Computed properties of BaLa2Te3 (P-3m1)

BaLa2Te3 was derived from BaLa2S3 (P-3m1) by replacing S by Te.

Method
We optimised the atoms and lattice with plane-wave r2SCAN in our DFT code, keeping the symmetry. For comparison we relaxed it with the hybrid HSE06 (our DFT code), PBEsol (our DFT code) and the machine-learned potential MACE-MPA-0.

Computing times, on virtual CPUs of a shared AMD EPYC server
Method | k-points | One run
r2SCAN (our DFT code) | 9×9×3 | 44 s on 1 CPU
r2SCAN (VASP) | 9×9×3 | not given
PBEsol (our DFT code) | 9×9×3 | 28 s on 1 CPU
revTPSS (VASP) | 9×9×3 | not given
HSE06 (our DFT code) | 7×7×3 | 36 s on 4 CPUs
MACE-MPA-0 | n/a | under 1 s on 1 CPU
One run is the wall time to compute the 6-atom cell from scratch, at fixed geometry with those k-points, plus any analysis of its bands, orbitals and charges, which differs between methods.

HSE06 tends to make a metal's bands too wide and its moments too large, so a GGA is often nearer to measurement. The density of states is a broadened average over interpolated bands, and can be 20% or more from the value at the Fermi level itself.

Properties
Property | r2SCAN | HSE06 | PBEsol | MACE-MPA-0
Formation energy (eV/atom) | −1.918 | −1.881 | −1.655 | −1.670
Volume per atom (Å³) | 37.00 | 36.41 | 35.16 | 36.76
Bulk modulus (GPa) | n/a | 47 | 50 | 47
Density of states at E_F (states/eV per atom) | 0.50 | 0.36 | 0.52 | n/a
Shear modulus (GPa) | n/a | 23 | 23 | 23
Debye temperature from elasticity (K) | n/a | 194 | 195 | 197
Highest phonon at Γ (cm⁻¹) | 148 | 152 | 153 | 131

It has no band gap in r2SCAN. It has none in HSE06 either.

Stability
At 0 K, r2SCAN finds no imaginary vibration at the zone centre.

Structure
The crystal is trigonal (P-3m1). Its primitive cell in fractional coordinates:
a, b, c = 4.698, 4.698, 11.613 Å; α, β, γ = 90°, 90°, 120°
Te 0 0 0.5
Te 0.3333 0.6667 0.8149
Te 0.6667 0.3333 0.1851
Ba 0 0 0
La 0.3333 0.6667 0.3488
La 0.6667 0.3333 0.6512